Relaxed structures: Ti3AlO6

In Ti3AlO6, every Ti atom was replaced by Ga or In. Each began in the structure of Ti3AlO6, and the atoms and the lattice relaxed within its symmetry.

AlIn3O6 (R3), held on the lattice of Ti3AlO6, relaxed in PBEsol (VASP):
{"group": "R3", "cell": {"a": 4.991, "c": 13.664}, "sites": [["Al", "3a", 0, 0, 0.848], ["In", "3a", 0, 0, 0.1395], ["In", "3a", 0, 0, 0.3547], ["In", "3a", 0, 0, 0.6328], ["O", "9b", 0.0051, 0.384, 0.5836], ["O", "9b", 0.0645, 0.6862, 0.4248]]}
